Relaxed structures: CaSc2ZrO6

Shear strain was applied to CaSc2ZrO6 between [11-20] and [0001]. The strain is the decrease of the right angle between them, in hundredths of a radian. Only the atoms relaxed in the strained cells.

CaSc2ZrO6 (R3), +1.2% shear strain between [11-20] and [0001], relaxed in r2SCAN:
10
Lattice="2.7093 -4.7991 -1.5808 -0.0288 -4.8155 3.1617 -2.7669 -4.832 -1.5808" pbc="T T T"
O 0.833 -8 -1.695
O -0.608 -5.674 -1.437
Sc -0.066 -11.41 0.001
Zr -0.045 -7.191 0.001
Sc -0.021 -4.156 -0.001
Ca -0.002 -0.147 0.001
O -1.95 -8.012 0.078
O 1.495 -5.673 0.216
O -0.997 -5.68 1.219
O 0.978 -7.994 1.618

CaSc2ZrO6 (R3), +1.2% shear strain between [11-20] and [0001], relaxed in PBEsol:
10
Lattice="2.6975 -4.7687 -1.574 -0.0287 -4.7851 3.1479 -2.7549 -4.8014 -1.574" pbc="T T T"
O 0.827 -7.952 -1.692
O -0.605 -5.635 -1.43
Sc -0.065 -11.337 0.001
Zr -0.044 -7.148 0.001
Sc -0.021 -4.128 -0.001
Ca -0.002 -0.15 0.001
O -1.944 -7.963 0.081
O 1.488 -5.635 0.215
O -0.992 -5.641 1.213
O 0.978 -7.944 1.611

CaSc2ZrO6 (R3), +2.4% shear strain between [11-20] and [0001], relaxed in r2SCAN:
10
Lattice="2.6804 -4.7826 -1.5808 -0.0577 -4.8155 3.1617 -2.7958 -4.8484 -1.5808" pbc="T T T"
O 0.782 -7.999 -1.697
O -0.641 -5.672 -1.436
Sc -0.131 -11.41 0.002
Zr -0.089 -7.191 0.002
Sc -0.043 -4.156 -0.003
Ca -0.004 -0.148 0.002
O -1.992 -8.022 0.074
O 1.458 -5.67 0.212
O -1.037 -5.685 1.221
O 0.931 -7.985 1.623

CaSc2ZrO6 (R3), +2.4% shear strain between [11-20] and [0001], relaxed in PBEsol:
10
Lattice="2.6688 -4.7523 -1.574 -0.0574 -4.7851 3.1479 -2.7836 -4.8178 -1.574" pbc="T T T"
O 0.775 -7.95 -1.694
O -0.637 -5.633 -1.429
Sc -0.13 -11.337 0.002
Zr -0.089 -7.148 0.003
Sc -0.043 -4.127 -0.003
Ca -0.004 -0.151 0.002
O -1.985 -7.973 0.078
O 1.451 -5.632 0.21
O -1.032 -5.646 1.215
O 0.932 -7.935 1.617

CaSc2ZrO6 (R3), +3.6% shear strain between [11-20] and [0001], relaxed in r2SCAN:
10
Lattice="2.6516 -4.7661 -1.5808 -0.0865 -4.8155 3.1617 -2.8246 -4.8649 -1.5808" pbc="T T T"
O 0.73 -7.997 -1.699
O -0.673 -5.67 -1.436
Sc -0.196 -11.41 0.003
Zr -0.134 -7.191 0.003
Sc -0.064 -4.155 -0.005
Ca -0.007 -0.149 0.003
O -2.034 -8.032 0.071
O 1.421 -5.668 0.207
O -1.077 -5.69 1.223
O 0.885 -7.977 1.629

CaSc2ZrO6 (R3), +3.6% shear strain between [11-20] and [0001], relaxed in PBEsol:
10
Lattice="2.64 -4.736 -1.574 -0.0861 -4.7851 3.1479 -2.8123 -4.8341 -1.574" pbc="T T T"
O 0.724 -7.949 -1.696
O -0.669 -5.631 -1.429
Sc -0.195 -11.337 0.003
Zr -0.133 -7.148 0.004
Sc -0.064 -4.126 -0.004
Ca -0.007 -0.152 0.003
O -2.027 -7.983 0.074
O 1.414 -5.63 0.205
O -1.072 -5.65 1.217
O 0.886 -7.927 1.623
